Tetragonal Ta3Si5C8 from first principles

Ta3Si5C8 was derived from Zr3Si5C8 (P-4; itself made from SiC by substitution) by replacing Zr by Ta.

How was it computed?
VASP relaxed the cell in r2SCAN, with PBE PAW potentials (C, Si, Ta_pv), a 520 eV cutoff, Gaussian smearing of 0.1 eV. A copy was also relaxed with LDA (VASP) and the machine-learned potential PET-OMAD-S.

Computing times, on virtual CPUs of a shared server
Method | k-points | One run
r2SCAN (VASP) | 7×7×4 | not given
r2SCAN (GPAW) | 7×7×4 | 3.1 min on 8 CPUs
LDA (VASP) | 7×7×4 | not given
rSCAN (VASP) | 7×7×4 | not given
PET-OMAD-S | n/a | under 1 s on 1 CPU
One run is the wall time to compute the 16-atom cell from scratch, at fixed geometry with those k-points, plus any analysis of its bands, orbitals and charges, which differs between methods.

The density of states is a broadened average over interpolated bands, and can be 20% or more from the value at the Fermi level itself. The formation energy's elemental references include diamond-cubic C.

Where are the atoms?
The crystal is tetragonal (P-4). Its primitive cell in POSCAR format:
Ta3Si5C8
1.0
0 0 4.5848
-4.5848 0 0
0 -8.9673 0
C Si Ta
8 5 3
Direct
0.2666 0.764 0.8842
0.236 0.2666 0.1158
0.2129 0.7487 0.3711
0.2513 0.2129 0.6289
0.7334 0.236 0.8842
0.764 0.7334 0.1158
0.7871 0.2513 0.3711
0.7487 0.7871 0.6289
0.5 0 0.7553
0.5 0.5 0
0 0.5 0.2447
0 0 0.5
0 0 0
0.5 0 0.2505
0.5 0.5 0.5
0 0.5 0.7495

What does the calculation predict?
Property | r2SCAN | LDA | PET-OMAD-S
Formation energy (eV/atom) | 0.023 | 0.142 | 0.084
Volume per atom (Å³) | 11.78 | 11.56 | 11.75
Bulk modulus (GPa) | n/a | n/a | 200
Density of states within 0.4 eV of E_F (states/eV per atom) | 0.35 | 0.37 | n/a

It has no band gap in r2SCAN, and the states at the Fermi level are mainly Ta d.

What is known of its stability?
At 0 K, PET-OMAD-S finds no imaginary vibration in a supercell of 64 atoms. In r2SCAN it is unstable against its elements.